Relaxed structures: Hf2GeSiO8

Biaxial strain was applied to Hf2GeSiO8 in the (100) plane. Positive strain is tensile. The atoms and the rest of the lattice relaxed, so that the only stress is the imposed one.

Hf2GeSiO8 (I-4), -2% biaxial strain in the (100) plane, relaxed in PBE (VASP):
{"group": "C2", "cell": {"a": 6.771, "b": 10.35, "c": 4.726, "beta": 133.7}, "sites": [["Ge", "2b", 0, 0.7549, 0.5], ["Hf", "2a", 0, 0.5011, 0], ["Hf", "2b", 0, 0.2478, 0.5], ["O", "4c", 0.1631, 0.079, 0.9082], ["O", "4c", 0.1663, 0.6678, 0.3902], ["O", "4c", 0.2211, 0.332, 0.0509], ["O", "4c", 0.2492, 0.9201, 0.418], ["Si", "2a", 0, 0.9983, 0]]}

Hf2GeSiO8 (I-4), -1% biaxial strain in the (100) plane, relaxed in PBE (VASP):
{"group": "C2", "cell": {"a": 6.796, "b": 10.456, "c": 4.774, "beta": 134.39}, "sites": [["Ge", "2b", 0, 0.7522, 0.5], ["Hf", "2a", 0, 0.5005, 0], ["Hf", "2b", 0, 0.2489, 0.5], ["O", "4c", 0.1647, 0.0787, 0.911], ["O", "4c", 0.1676, 0.6683, 0.3904], ["O", "4c", 0.2217, 0.3316, 0.0523], ["O", "4c", 0.2489, 0.421, 0.5816], ["Si", "2a", 0, 0.9992, 0]]}

Hf2GeSiO8 (I-4), +1% biaxial strain in the (100) plane, relaxed in PBE (VASP):
{"group": "C2", "cell": {"a": 6.811, "b": 10.667, "c": 4.779, "beta": 134.35}, "sites": [["Ge", "2b", 0, 0.2478, 0.5], ["Hf", "2a", 0, 0.4995, 0], ["Hf", "2b", 0, 0.7514, 0.5], ["O", "4c", 0.1659, 0.9227, 0.9121], ["O", "4c", 0.1684, 0.3306, 0.3908], ["O", "4c", 0.2213, 0.6696, 0.0509], ["O", "4c", 0.2491, 0.5774, 0.5803], ["Si", "2a", 0, 0.0007, 0]]}

Hf2GeSiO8 (I-4), +2% biaxial strain in the (100) plane, relaxed in PBE (VASP):
{"group": "C2", "cell": {"a": 6.811, "b": 10.773, "c": 4.742, "beta": 133.77}, "sites": [["Ge", "2b", 0, 0.2459, 0.5], ["Hf", "2a", 0, 0.499, 0], ["Hf", "2b", 0, 0.753, 0.5], ["O", "4c", 0.1657, 0.9235, 0.9107], ["O", "4c", 0.1682, 0.33, 0.3909], ["O", "4c", 0.2207, 0.6704, 0.0486], ["O", "4c", 0.2492, 0.0765, 0.4204], ["Si", "2a", 0, 0.0012, 0]]}

Hf2GeSiO8 (I-4), +2% biaxial strain in the (100) plane, other dimensions held, relaxed in PBE (VASP):
{"group": "C2", "cell": {"a": 6.887, "b": 10.773, "c": 4.82, "beta": 134.42}, "sites": [["Ge", "2b", 0, 0.7518, 0.5], ["Hf", "2a", 0, 0.5005, 0], ["Hf", "2b", 0, 0.2482, 0.5], ["O", "4c", 0.1661, 0.0762, 0.42], ["O", "4c", 0.1687, 0.6705, 0.9468], ["O", "4c", 0.2209, 0.3292, 0.3914], ["O", "4c", 0.2492, 0.424, 0.9183], ["Si", "2a", 0, 0.9997, 0]]}
